Relaxed structures: ScIn2GaO6

A uniaxial stress strained ScIn2GaO6 along [11-20]. Positive strain is tensile. The atoms and the rest of the lattice relaxed, so that the only stress is the imposed one.

ScIn2GaO6 (R3), -0.8% uniaxial strain along [11-20], relaxed in LDA (VASP):
10
Lattice="2.6265 -4.7097 -1.5351 0.0035 -4.7047 3.0604 -2.6197 -4.706 -1.5351" pbc="T T T"
O -0.899 -5.922 -1.73
O 1.099 -8.178 -1.559
O -1.875 -8.175 -0.191
Sc 0.011 -12.069 -0.013
In 0.01 -9.05 -0.001
In 0.001 -5.098 -0.008
Ga 0 -2.092 0.003
O 1.936 -5.924 0.065
O 0.785 -8.179 1.734
O -1.015 -5.916 1.652

ScIn2GaO6 (R3), -1.6% uniaxial strain along [11-20], relaxed in LDA (VASP):
10
Lattice="2.6088 -4.7245 -1.5442 0.0068 -4.7139 3.0673 -2.5951 -4.7171 -1.5442" pbc="T T T"
O -0.885 -5.938 -1.742
O 1.09 -8.199 -1.571
O -1.857 -8.192 -0.199
Sc 0.023 -12.096 -0.028
In 0.019 -9.075 -0.004
In 0.001 -5.108 -0.017
Ga -0.001 -2.099 0.005
O 1.927 -5.942 0.061
O 0.783 -8.201 1.735
O -0.997 -5.926 1.654

ScIn2GaO6 (R3), -2.4% uniaxial strain along [11-20], relaxed in LDA (VASP):
10
Lattice="2.5911 -4.7394 -1.554 0.0102 -4.723 3.0742 -2.5704 -4.7284 -1.5539" pbc="T T T"
O -0.871 -5.955 -1.755
O 1.082 -8.221 -1.583
O -1.838 -8.21 -0.207
Sc 0.034 -12.123 -0.044
In 0.029 -9.101 -0.006
In 0.002 -5.118 -0.027
Ga -0.002 -2.107 0.008
O 1.918 -5.96 0.056
O 0.781 -8.223 1.736
O -0.979 -5.936 1.655

ScIn2GaO6 (R3), -2.4% uniaxial strain along [11-20], other dimensions held, relaxed in LDA (VASP):
10
Lattice="2.5808 -4.6949 -1.5266 0 -4.6949 3.0533 -2.5808 -4.6949 -1.5266" pbc="T T T"
O -0.89 -5.902 -1.725
O 1.068 -8.153 -1.546
O -1.856 -8.154 -0.188
Sc 0.005 -12.037 -0.01
In 0.007 -9.03 0.01
In -0.007 -5.088 -0.01
Ga -0.004 -2.091 0.008
O 1.908 -5.906 0.069
O 0.765 -8.162 1.738
O -0.996 -5.9 1.654
